Relaxed structures: AgAl6

Films of AgAl6 were cut with (001) or (101) faces. Each has the bulk's composition, and bare surfaces. Indices refer to the conventional cell of the ordered crystal (I4/mmm). On the cubic axes of the simpler crystal in which Al and Ag aren't told apart, (001) is of the type {100} and (101) is of the type {771}. The in-plane lattice was held at the bulk's, and all atoms relaxed.

AgAl6 (I4/mmm), relaxed in r2SCAN+D4:
{"group": "I4/mmm", "cell": {"a": 2.849, "c": 27.446}, "sites": [["Ag", "2a", 0, 0, 0], ["Al", "4e", 0, 0, 0.1436], ["Al", "4e", 0, 0, 0.2852], ["Al", "4e", 0, 0, 0.4276]]}

The (001) surface of AgAl6 (I4/mmm), 13.7 Å film, relaxed in r2SCAN:
7
Lattice="2.8599 0 0 0 2.8599 0 0 0 24.7766" pbc="T T F"
Al 0 0 6.297
Al 1.43 1.43 8.345
Al 0 0 10.386
Ag 1.43 1.43 12.388
Al 0 0 14.391
Al 1.43 1.43 16.432
Al 0 0 18.479

The (001) surface of AgAl6 (I4/mmm), 13.7 Å film, relaxed in PBEsol:
7
Lattice="2.8722 0 0 0 2.8722 0 0 0 24.7766" pbc="T T F"
Al 0 0 6.294
Al 1.436 1.436 8.376
Al 0 0 10.447
Ag 1.436 1.436 12.388
Al 0 0 14.33
Al 1.436 1.436 16.4
Al 0 0 18.483

The (001) surface of AgAl6 (I4/mmm), 13.7 Å film, relaxed in r2SCAN+D4:
7
Lattice="2.8487 0 0 0 2.8487 0 0 0 24.7766" pbc="T T F"
Al 0 0 6.319
Al 1.424 1.424 8.364
Al 0 0 10.394
Ag 1.424 1.424 12.388
Al 0 0 14.382
Al 1.424 1.424 16.413
Al 0 0 18.458

The (101) surface of AgAl6 (I4/mmm), 8.6 Å film, relaxed in r2SCAN:
21
Lattice="2.8599 0 0 -1.43 13.8519 0 0 0 21.1669" pbc="T T F"
Al 0 12.069 6.685
Al 0 8.115 7.136
Al 0 4.206 7.506
Ag 0 0.323 7.61
Al 1.43 10.26 8.133
Al 1.43 6.298 8.586
Al 1.43 2.268 8.822
Al 0 12.416 9.423
Al 0 8.453 9.83
Al 0 4.446 10.214
Ag 0 0.598 10.583
Al 1.43 10.603 10.953
Al 1.43 6.595 11.337
Al 1.43 2.633 11.744
Al 0 12.781 12.345
Al 0 8.75 12.58
Al 0 4.788 13.034
Ag 0 0.873 13.557
Al 1.43 10.842 13.661
Al 1.43 6.934 14.031
Al 1.43 2.979 14.482

The (101) surface of AgAl6 (I4/mmm), 8.6 Å film, relaxed in PBEsol:
21
Lattice="2.8722 0 0 -1.4361 13.8179 0 0 0 21.1669" pbc="T T F"
Al 0 12.033 6.662
Al 0 8.077 7.115
Al 0 4.165 7.493
Ag 0 0.298 7.601
Al 1.436 10.226 8.119
Al 1.436 6.266 8.575
Al 1.436 2.215 8.809
Al 0 12.416 9.408
Al 0 8.433 9.826
Al 0 4.412 10.214
Ag 0 0.597 10.583
Al 1.436 10.6 10.953
Al 1.436 6.579 11.341
Al 1.436 2.596 11.759
Al 0 12.796 12.358
Al 0 8.745 12.592
Al 0 4.786 13.048
Ag 0 0.895 13.566
Al 1.436 10.846 13.674
Al 1.436 6.934 14.052
Al 1.436 2.978 14.505

The (101) surface of AgAl6 (I4/mmm), 8.6 Å film, relaxed in r2SCAN+D4:
21
Lattice="2.8487 0 0 -1.4243 13.7969 0 0 0 21.1669" pbc="T T F"
Al 0 12.018 6.688
Al 0 8.08 7.133
Al 0 4.188 7.503
Ag 0 0.326 7.619
Al 1.424 10.218 8.144
Al 1.424 6.273 8.594
Al 1.424 2.264 8.835
Al 0 12.365 9.422
Al 0 8.419 9.829
Al 0 4.429 10.212
Ag 0 0.596 10.583
Al 1.424 10.56 10.955
Al 1.424 6.569 11.338
Al 1.424 2.624 11.744
Al 0 12.725 12.332
Al 0 8.716 12.573
Al 0 4.771 13.023
Ag 0 0.865 13.548
Al 1.424 10.801 13.664
Al 1.424 6.909 14.034
Al 1.424 2.97 14.479
